Relaxed structures: EuNiSn3

Biaxial strain was applied to EuNiSn3 in the (001) plane. Positive strain is tensile. The atoms and the rest of the lattice relaxed, so that the only stress is the imposed one.

EuNiSn3 (I4mm), spin-polarized, relaxed in r2SCAN (VASP):
{"group": "I4mm", "cell": {"a": 4.711, "c": 10.762}, "sites": [["Eu", "2a", 0, 0, 0.9937], ["Ni", "2a", 0, 0, 0.6602], ["Sn", "2a", 0, 0, 0.4318], ["Sn", "4b", 0, 0.5, 0.2485]]}

EuNiSn3 (I4mm), -1.6% biaxial strain in the (001) plane, spin-polarized, relaxed in PBEsol (VASP):
{"group": "I4mm", "cell": {"a": 4.595, "c": 10.783}, "sites": [["Eu", "2a", 0, 0, 0.9944], ["Ni", "2a", 0, 0, 0.658], ["Sn", "2a", 0, 0, 0.433], ["Sn", "4b", 0, 0.5, 0.2486]]}

EuNiSn3 (I4mm), -0.8% biaxial strain in the (001) plane, spin-polarized, relaxed in PBEsol (VASP):
{"group": "I4mm", "cell": {"a": 4.633, "c": 10.703}, "sites": [["Eu", "2a", 0, 0, 0.9935], ["Ni", "2a", 0, 0, 0.6598], ["Sn", "2a", 0, 0, 0.4328], ["Sn", "4b", 0, 0.5, 0.2483]]}

EuNiSn3 (I4mm), +0.8% biaxial strain in the (001) plane, spin-polarized, relaxed in PBEsol (VASP):
{"group": "I4mm", "cell": {"a": 4.707, "c": 10.544}, "sites": [["Eu", "2a", 0, 0, 0.9923], ["Ni", "2a", 0, 0, 0.6631], ["Sn", "2a", 0, 0, 0.4321], ["Sn", "4b", 0, 0.5, 0.2476]]}

EuNiSn3 (I4mm), +1.6% biaxial strain in the (001) plane, spin-polarized, relaxed in PBEsol (VASP):
{"group": "I4mm", "cell": {"a": 4.745, "c": 10.464}, "sites": [["Eu", "2a", 0, 0, 0.9919], ["Ni", "2a", 0, 0, 0.6646], ["Sn", "2a", 0, 0, 0.4315], ["Sn", "4b", 0, 0.5, 0.2473]]}

EuNiSn3 (I4mm), +1.6% biaxial strain in the (001) plane, spin-polarized, relaxed in r2SCAN (VASP):
{"group": "I4mm", "cell": {"a": 4.787, "c": 10.615}, "sites": [["Eu", "2a", 0, 0, 0.9927], ["Ni", "2a", 0, 0, 0.6631], ["Sn", "2a", 0, 0, 0.4309], ["Sn", "4b", 0, 0.5, 0.248]]}

EuNiSn3 (I4mm), +1.6% biaxial strain in the (001) plane, other dimensions held, spin-polarized, relaxed in PBEsol (VASP):
{"group": "I4mm", "cell": {"a": 4.745, "c": 10.624}, "sites": [["Eu", "2a", 0, 0, 0.9914], ["Ni", "2a", 0, 0, 0.6635], ["Sn", "2a", 0, 0, 0.4325], ["Sn", "4b", 0, 0.5, 0.2476]]}
